Monoclinic IrCo2NiGe4 from first principles

This crystal was modelled from PtNi3Ge4 (Pm; itself made from NiGe by substitution) by replacing 66.7% of the Ni by Co in an ordered pattern, then replacing Pt by Ir.

Structure relaxed by PBEsol in the program GPAW. Relaxed separately: the machine-learned potential MACE-MPA-0 and r2SCAN+rVV10 (VASP).

Computing times, on virtual CPUs of a shared Intel Xeon server
Method | k-points | One run
PBEsol (GPAW) | 7×11×6 | 2 min on 8 CPUs
r2SCAN+rVV10 (VASP) | 7×11×6 | not given
MACE-MPA-0 | n/a | under 1 s on 1 CPU
One run is the wall time to compute the 8-atom cell from scratch, at fixed geometry with those k-points, plus any analysis of its bands, orbitals and charges, which differs between methods.

The properties listed below are for a state with no moment on Co or Ni. The density of states is a broadened average over interpolated bands, and can be 20% or more from the value at the Fermi level itself.

The crystal is monoclinic (Pm). Its primitive cell in extended XYZ format, in Å:
8
Lattice="0 -0.0099 5.3532 -3.3672 0 0 0 -6.0295 -0.0061" pbc="T T T"
Ni 0 -4.216 2.728
Co -1.684 -1.806 2.647
Co 0 -4.841 0.01
Ge 0 -0.455 3.645
Ge -1.684 -5.494 1.637
Ge 0 -2.623 1.068
Ge -1.684 -3.522 4.331
Ir -1.684 -1.199 5.324

Property | Method and value
Formation energy (eV/atom) | PBEsol gives −0.323, MACE-MPA-0 gives −0.271, r2SCAN+rVV10 gives −0.210
Volume per atom (Å³) | PBEsol gives 13.59, MACE-MPA-0 gives 14.10, r2SCAN+rVV10 gives 13.66
Bulk modulus (GPa) | MACE-MPA-0 gives 144
Density of states at E_F (states/eV per atom) | PBEsol gives 0.47, r2SCAN+rVV10 gives 0.41

It has no band gap in PBEsol.

At 0 K, MACE-MPA-0 finds no imaginary vibration in a supercell of 32 atoms.